Relaxed structures: Zn2PBr

In strained Zn2PBr, one P atom in 7 was replaced by Si, S or As. All runs used one cell of 28 atoms, in which the atoms and the lattice normal to the strained plane relaxed.

Zn2PBr (R3m), under +1% of biaxial strain in the (0001) plane (on the ordered crystal's own axes), relaxed in PBE (GPAW):
{"group": "R3m", "cell": {"a": 4.025, "c": 21.925}, "sites": [["Br", "3a", 0, 0, 0.1315], ["P", "3a", 0, 0, 0.6279], ["Zn", "3a", 0, 0, 0.5243], ["Zn", "3a", 0, 0, 0.9663]]}

Si substituting for P in Zn2PBr (R3m), under +1% of biaxial strain in the (0001) plane (on the ordered crystal's own axes), 1 in 7, spin-polarized, relaxed in PBE (GPAW):
{"group": "R3", "cell": {"a": 10.649, "c": 22.236}, "sites": [["Br", "3a", 0, 0, 0.2751], ["Br", "9b", 0.0447, 0.2386, 0.9421], ["Br", "9b", 0.136, 0.7164, 0.2737], ["P", "9b", 0.0459, 0.2366, 0.4349], ["P", "9b", 0.1425, 0.7128, 0.7676], ["Si", "3a", 0, 0, 0.7861], ["Zn", "3a", 0, 0, 0.1064], ["Zn", "3a", 0, 0, 0.68], ["Zn", "9b", 0.0487, 0.2418, 0.7772], ["Zn", "9b", 0.0518, 0.2405, 0.3323], ["Zn", "9b", 0.1385, 0.7136, 0.6651], ["Zn", "9b", 0.1418, 0.7125, 0.1079]]}

S substituting for P in Zn2PBr (R3m), under +1% of biaxial strain in the (0001) plane (on the ordered crystal's own axes), 1 in 7, relaxed in PBE (GPAW):
{"group": "R3", "cell": {"a": 10.649, "c": 21.877}, "sites": [["Br", "3a", 0, 0, 0.2741], ["Br", "9b", 0.0469, 0.2373, 0.9411], ["Br", "9b", 0.1414, 0.7138, 0.2749], ["P", "9b", 0.0515, 0.2385, 0.4377], ["P", "9b", 0.1419, 0.7132, 0.7716], ["S", "3a", 0, 0, 0.7626], ["Zn", "3a", 0, 0, 0.1131], ["Zn", "3a", 0, 0, 0.6572], ["Zn", "9b", 0.046, 0.2357, 0.3329], ["Zn", "9b", 0.0487, 0.2448, 0.7772], ["Zn", "9b", 0.1447, 0.7129, 0.6667], ["Zn", "9b", 0.1455, 0.7184, 0.1122]]}

As substituting for P in Zn2PBr (R3m), under +1% of biaxial strain in the (0001) plane (on the ordered crystal's own axes), 1 in 7, relaxed in PBE (GPAW):
{"group": "R3", "cell": {"a": 10.649, "c": 22.019}, "sites": [["As", "3a", 0, 0, 0.7778], ["Br", "3a", 0, 0, 0.2741], ["Br", "9b", 0.0469, 0.2383, 0.9409], ["Br", "9b", 0.1429, 0.7146, 0.2749], ["P", "9b", 0.0452, 0.2356, 0.4364], ["P", "9b", 0.1421, 0.7114, 0.7696], ["Zn", "3a", 0, 0, 0.1079], ["Zn", "3a", 0, 0, 0.6701], ["Zn", "9b", 0.0472, 0.238, 0.3332], ["Zn", "9b", 0.0501, 0.2471, 0.7767], ["Zn", "9b", 0.1418, 0.7119, 0.1085], ["Zn", "9b", 0.1424, 0.7147, 0.6664]]}
